Relaxed structures: Ru3Rh

In Ru3Rh, every Rh atom was replaced by Co or Ir. Each began in the structure of Ru3Rh, and the atoms and the lattice relaxed within its symmetry.

Ru3Rh (Pmm2), relaxed in BLYP (SIESTA):
{"group": "Pmm2", "cell": {"a": 2.771, "b": 4.375, "c": 4.804}, "sites": [["Rh", "1b", 0, 0.5, 0.6663], ["Ru", "1a", 0, 0, 0.333], ["Ru", "1c", 0.5, 0, 0.8352], ["Ru", "1d", 0.5, 0.5, 0.1656]]}

Ru3Co (Pmm2), spin-polarized, relaxed in BLYP (SIESTA):
{"group": "Pmm2", "cell": {"a": 2.741, "b": 4.258, "c": 4.694}, "sites": [["Co", "1b", 0, 0.5, 0.6686], ["Ru", "1a", 0, 0, 0.3435], ["Ru", "1c", 0.5, 0, 0.8231], ["Ru", "1d", 0.5, 0.5, 0.1648]]}

Ru3Ir (Pmm2), relaxed in BLYP (SIESTA):
{"group": "Pmm2", "cell": {"a": 2.776, "b": 4.381, "c": 4.81}, "sites": [["Ir", "1b", 0, 0.5, 0.6667], ["Ru", "1a", 0, 0, 0.3312], ["Ru", "1c", 0.5, 0, 0.8352], ["Ru", "1d", 0.5, 0.5, 0.167]]}

Ru3Co (Pmm2), held on the lattice of Ru3Rh, spin-polarized, relaxed in r2SCAN (VASP):
{"group": "Pmm2", "cell": {"a": 2.706, "b": 4.281, "c": 4.691}, "sites": [["Co", "1b", 0, 0.5, 0.665], ["Ru", "1a", 0, 0, 0.3434], ["Ru", "1c", 0.5, 0, 0.8269], ["Ru", "1d", 0.5, 0.5, 0.1646]]}

Ru3Co (Pmm2), held on the lattice of Ru3Rh, spin-polarized, relaxed in PBEsol (GPAW):
{"group": "Pmm2", "cell": {"a": 2.691, "b": 4.262, "c": 4.665}, "sites": [["Co", "1b", 0, 0.5, 0.6678], ["Ru", "1a", 0, 0, 0.343], ["Ru", "1c", 0.5, 0, 0.8245], ["Ru", "1d", 0.5, 0.5, 0.1647]]}

Ru3Co (Pmm2), held on the lattice of Ru3Rh, spin-polarized, relaxed in BLYP (SIESTA):
{"group": "Pmm2", "cell": {"a": 2.771, "b": 4.375, "c": 4.804}, "sites": [["Co", "1b", 0, 0.5, 0.6674], ["Ru", "1a", 0, 0, 0.3441], ["Ru", "1c", 0.5, 0, 0.8236], ["Ru", "1d", 0.5, 0.5, 0.1649]]}
